Crystal record: Nb4Se3Te5 (P3m1)

This crystal was built from W4Se3Te5 (P3m1; itself made from WTe2 by substitution) by replacing W by Nb.

The geometry is from rev-vdW-DF2 (VASP, 450 eV cutoff) under symmetry constraints.

Computing times, on virtual CPUs of a shared server
Method | k-points | One run
rev-vdW-DF2 (VASP) | 12×12×1 | 3 min on 16 CPUs
One run is the wall time to compute the 12-atom cell from scratch, at fixed geometry with those k-points, plus any analysis of its bands, orbitals and charges, which differs between methods.

The density of states is a broadened average over interpolated bands, and can be 20% or more from the value at the Fermi level itself. The orbitals' densities at the program's own Fermi level add up to more than the rev-vdW-DF2 density of states. Two such values in three are over 10% too low, and some by half.

The crystal is trigonal (P3m1). Its primitive cell in extended XYZ format, in Å:
12
Lattice="-1.7904 3.1011 0 -1.7904 -3.1011 0 0 0 27.0987" pbc="T T T"
Se -1.79 -1.034 11.96
Se -1.79 -1.034 25.354
Se -1.79 1.034 18.653
Te -1.79 1.034 1.436
Te -1.79 1.034 5.198
Te -1.79 -1.034 8.463
Te -1.79 1.034 15.149
Te -1.79 -1.034 21.849
Nb -1.79 -1.034 3.328
Nb -1.79 1.034 10.373
Nb -1.79 -1.034 17.066
Nb -1.79 1.034 23.766

Method | Formation energy (eV/atom) | Volume per atom (Å³) | Density of states within 0.4 eV of E_F (states/eV per atom)
rev-vdW-DF2 | −0.587 | 25.08 | 0.79

It has no band gap in rev-vdW-DF2, and the states at the Fermi level are mainly Nb d.